Magnetic moments of CrRuB (Pmma)

The starting structure is that of NbRuB (Pmma), with Nb replaced by Cr.

Method
VASP relaxed the atoms and the lattice in PBE, with PBE PAW potentials (B, Cr_pv, Ru_pv), a 520 eV cutoff, Gaussian smearing of 0.1 eV and 3×9×4 k-points along the computed cell's own vectors. The spins are collinear and spin–orbit coupling is left out, so no moment has an orbital part. An atom's moment is the part within a sphere round it, so the atoms' moments needn't add up to the cell's. In a test, such moments on V to Ni lay typically 0.2 to 0.4 μB from measured ordered moments. In a test, a search of spin orders like the one below ended with antiparallel spins for three in four known antiferromagnets, and with parallel ones for seven in eight ferromagnets.

Computing times, on virtual CPUs of a shared server
Method | k-points | Work | Runs | Total CPU time
PBE (VASP) | 3×9×4 | 1 cell of 18 atoms, relaxed | 7 | 3.5 h
A total includes any relaxation, mostly from another method's geometry, and further runs for band edges, spin states, other properties or references, whose cells and meshes can differ.

The PBE formation energy is against the pure elements, each relaxed by the same method, and has no fitted corrections. In a test on known compounds, such values lay typically 0.05 eV per atom from measured enthalpies, and over 0.18 in one case of ten. It doesn't show whether the crystal is stable against other compounds.

Structure
The crystal is orthorhombic (Pmma). Its 18-atom cell in extended XYZ format, in Å:
18
Lattice="10.5295 0 0 0 2.8768 0 0 0 6.2068" pbc="T T T"
B 2.632 0 5.828
B 7.897 0 0.378
B 0.893 1.438 2.774
B 9.636 1.438 3.433
B 4.372 1.438 2.774
B 6.158 1.438 3.433
Cr 10.125 0 1.851
Cr 0.404 0 4.355
Cr 5.669 0 1.851
Cr 4.86 0 4.355
Cr 2.632 0 2.092
Cr 7.897 0 4.115
Ru 1.236 1.438 0.42
Ru 9.294 1.438 5.787
Ru 4.029 1.438 0.42
Ru 6.501 1.438 5.787
Ru 2.632 1.438 4.233
Ru 7.897 1.438 1.973

Spin moments in μB, in the same order of atoms:
PBE: −0.01 0.01 −0.02 0.02 −0.02 0.02 −0.57 0.57 −0.57 0.57 1.35 −1.34 0.00 0.00 0.00 0.00 0.05 −0.05

Results
Net spin moment of the 18-atom cell: PBE gives 0.00 μB
Formation energy: PBE gives −0.234 eV/atom
Volume: PBE gives 10.44 Å³ per atom

In PBE the state given has antiparallel spins that cancel, and no gap or one of under 0.1 eV. Its spins started with sizes of 3 μB on some of the Cr. The crystal was first relaxed from a start with parallel spins, and one other pattern of signs was then tried at that geometry. That lay 3 meV per atom of Cr below the first state, so it was relaxed in its turn and is the one given. The first had parallel spins, with a net moment of 3.69 μB for this cell. So small a difference leaves the true order open. The relaxation kept the symmetry of the atoms and their starting spins. Any distortions of under 0.02 Å were then averaged out.